Relaxed structures: Sr2H2O2ClBr

Superlattices of Sr2H2O2ClBr and Pb2H2O2ClBr were built with (0001) interfaces. Each has n planes of Sr and then n of Pb, and n was varied. Each stands free: its atoms and lattice relaxed, so the two kinds of layer share one in-plane lattice. The two pure crystals are given unstrained, in the same structure.

Sr2H2O2ClBr (P3m1), relaxed in PBEsol (VASP):
{"group": "P3m1", "cell": {"a": 4.132, "c": 10.172}, "sites": [["Br", "1a", 0, 0, 0.6849], ["Cl", "1b", "1/3", "2/3", 0.183], ["H", "1c", "2/3", "1/3", 0.3239], ["H", "1c", "2/3", "1/3", 0.8401], ["O", "1c", "2/3", "1/3", 0.4204], ["O", "1c", "2/3", "1/3", 0.9367], ["Sr", "1a", 0, 0, 0.0011], ["Sr", "1b", "1/3", "2/3", 0.484]]}

Sr2H2O2ClBr (P3m1), relaxed in LDA (Quantum ESPRESSO):
{"group": "P3m1", "cell": {"a": 4.061, "c": 9.976}, "sites": [["Br", "1a", 0, 0, 0.687], ["Cl", "1b", "1/3", "2/3", 0.1849], ["H", "1c", "2/3", "1/3", 0.3209], ["H", "1c", "2/3", "1/3", 0.8375], ["O", "1c", "2/3", "1/3", 0.4202], ["O", "1c", "2/3", "1/3", 0.937], ["Sr", "1a", 0, 0, 0.002], ["Sr", "1b", "1/3", "2/3", 0.4846]]}

Sr2H2O2ClBr (P3m1), relaxed in SCAN (VASP):
{"group": "P3m1", "cell": {"a": 4.164, "c": 10.226}, "sites": [["Br", "1a", 0, 0, 0.6841], ["Cl", "1b", "1/3", "2/3", 0.1823], ["H", "1c", "2/3", "1/3", 0.3251], ["H", "1c", "2/3", "1/3", 0.8419], ["O", "1c", "2/3", "1/3", 0.4198], ["O", "1c", "2/3", "1/3", 0.9367], ["Sr", "1a", 0, 0, 0.0008], ["Sr", "1b", "1/3", "2/3", 0.4835]]}

SrPbH2O2ClBr (P3m1), 1 + 1 superlattice, relaxed in PBEsol (VASP):
{"group": "P3m1", "cell": {"a": 4.147, "c": 10.153}, "sites": [["Br", "1a", 0, 0, 0.6871], ["Cl", "1b", "1/3", "2/3", 0.1875], ["H", "1c", "2/3", "1/3", 0.3267], ["H", "1c", "2/3", "1/3", 0.8347], ["O", "1c", "2/3", "1/3", 0.4235], ["O", "1c", "2/3", "1/3", 0.9318], ["Pb", "1a", 0, 0, 0.9991], ["Sr", "1b", "1/3", "2/3", 0.4837]]}

SrPbH2O2ClBr (P3m1), 1 + 1 superlattice, relaxed in LDA (Quantum ESPRESSO):
{"group": "P3m1", "cell": {"a": 4.076, "c": 9.997}, "sites": [["Br", "1a", 0, 0, 0.6884], ["Cl", "1b", "1/3", "2/3", 0.1903], ["H", "1c", "2/3", "1/3", 0.3246], ["H", "1c", "2/3", "1/3", 0.8313], ["O", "1c", "2/3", "1/3", 0.4238], ["O", "1c", "2/3", "1/3", 0.9308], ["Pb", "1a", 0, 0, 0.0002], ["Sr", "1b", "1/3", "2/3", 0.4847]]}

SrPbH2O2ClBr (P3m1), 1 + 1 superlattice, relaxed in SCAN (VASP):
{"group": "P3m1", "cell": {"a": 4.163, "c": 10.206}, "sites": [["Br", "1a", 0, 0, 0.6867], ["Cl", "1b", "1/3", "2/3", 0.1863], ["H", "1c", "2/3", "1/3", 0.327], ["H", "1c", "2/3", "1/3", 0.8377], ["O", "1c", "2/3", "1/3", 0.422], ["O", "1c", "2/3", "1/3", 0.933], ["Pb", "1a", 0, 0, 0.9985], ["Sr", "1b", "1/3", "2/3", 0.4829]]}

SrPbH2O2ClBr (P3m1), 2 + 2 superlattice, relaxed in r2SCAN (VASP):
{"group": "P3m1", "cell": {"a": 4.179, "c": 20.576}, "sites": [["Br", "1a", 0, 0, 0.3443], ["Br", "1a", 0, 0, 0.8417], ["Cl", "1b", "1/3", "2/3", 0.0923], ["Cl", "1b", "1/3", "2/3", 0.5922], ["H", "1c", "2/3", "1/3", 0.1616], ["H", "1c", "2/3", "1/3", 0.4229], ["H", "1c", "2/3", "1/3", 0.6634], ["H", "1c", "2/3", "1/3", 0.918], ["O", "1c", "2/3", "1/3", 0.2088], ["O", "1c", "2/3", "1/3", 0.4701], ["O", "1c", "2/3", "1/3", 0.7105], ["O", "1c", "2/3", "1/3", 0.9652], ["Pb", "1a", 0, 0, 0.9989], ["Pb", "1b", "1/3", "2/3", 0.2424], ["Sr", "1a", 0, 0, 0.5008], ["Sr", "1b", "1/3", "2/3", 0.741]]}

SrPbH2O2ClBr (P3m1), 2 + 2 superlattice, relaxed in PBEsol (VASP):
{"group": "P3m1", "cell": {"a": 4.138, "c": 20.37}, "sites": [["Br", "1a", 0, 0, 0.3448], ["Br", "1a", 0, 0, 0.8426], ["Cl", "1b", "1/3", "2/3", 0.0929], ["Cl", "1b", "1/3", "2/3", 0.5928], ["H", "1c", "2/3", "1/3", 0.1605], ["H", "1c", "2/3", "1/3", 0.4217], ["H", "1c", "2/3", "1/3", 0.6626], ["H", "1c", "2/3", "1/3", 0.9166], ["O", "1c", "2/3", "1/3", 0.2088], ["O", "1c", "2/3", "1/3", 0.47], ["O", "1c", "2/3", "1/3", 0.7108], ["O", "1c", "2/3", "1/3", 0.965], ["Pb", "1a", 0, 0, 0.9993], ["Pb", "1b", "1/3", "2/3", 0.243], ["Sr", "1a", 0, 0, 0.5012], ["Sr", "1b", "1/3", "2/3", 0.7415]]}

SrPbH2O2ClBr (P3m1), 2 + 2 superlattice, relaxed in LDA (Quantum ESPRESSO):
{"group": "P3m1", "cell": {"a": 4.068, "c": 20.044}, "sites": [["Br", "1a", 0, 0, 0.3467], ["Br", "1a", 0, 0, 0.843], ["Cl", "1b", "1/3", "2/3", 0.094], ["Cl", "1b", "1/3", "2/3", 0.5938], ["H", "1c", "2/3", "1/3", 0.1589], ["H", "1c", "2/3", "1/3", 0.4212], ["H", "1c", "2/3", "1/3", 0.6612], ["H", "1c", "2/3", "1/3", 0.9146], ["O", "1c", "2/3", "1/3", 0.2085], ["O", "1c", "2/3", "1/3", 0.4707], ["O", "1c", "2/3", "1/3", 0.7106], ["O", "1c", "2/3", "1/3", 0.9642], ["Pb", "1a", 0, 0, 0.9994], ["Pb", "1b", "1/3", "2/3", 0.2436], ["Sr", "1a", 0, 0, 0.5021], ["Sr", "1b", "1/3", "2/3", 0.7416]]}

Pb2H2O2ClBr (P3m1), relaxed in PBEsol (VASP):
{"group": "P3m1", "cell": {"a": 4.154, "c": 10.136}, "sites": [["Br", "1a", 0, 0, 0.6917], ["Cl", "1b", "1/3", "2/3", 0.1901], ["H", "1c", "2/3", "1/3", 0.3217], ["H", "1c", "2/3", "1/3", 0.8362], ["O", "1c", "2/3", "1/3", 0.4189], ["O", "1c", "2/3", "1/3", 0.9335], ["Pb", "1a", 0, 0, 0.9984], ["Pb", "1b", "1/3", "2/3", 0.4835]]}

Pb2H2O2ClBr (P3m1), relaxed in LDA (Quantum ESPRESSO):
{"group": "P3m1", "cell": {"a": 4.085, "c": 10.007}, "sites": [["Br", "1a", 0, 0, 0.6942], ["Cl", "1b", "1/3", "2/3", 0.1925], ["H", "1c", "2/3", "1/3", 0.3187], ["H", "1c", "2/3", "1/3", 0.8336], ["O", "1c", "2/3", "1/3", 0.418], ["O", "1c", "2/3", "1/3", 0.9331], ["Pb", "1a", 0, 0, 0.9996], ["Pb", "1b", "1/3", "2/3", 0.4844]]}

Pb2H2O2ClBr (P3m1), relaxed in SCAN (VASP):
{"group": "P3m1", "cell": {"a": 4.155, "c": 10.19}, "sites": [["Br", "1a", 0, 0, 0.6913], ["Cl", "1b", "1/3", "2/3", 0.1895], ["H", "1c", "2/3", "1/3", 0.3231], ["H", "1c", "2/3", "1/3", 0.8386], ["O", "1c", "2/3", "1/3", 0.4185], ["O", "1c", "2/3", "1/3", 0.9341], ["Pb", "1a", 0, 0, 0.9972], ["Pb", "1b", "1/3", "2/3", 0.4817]]}
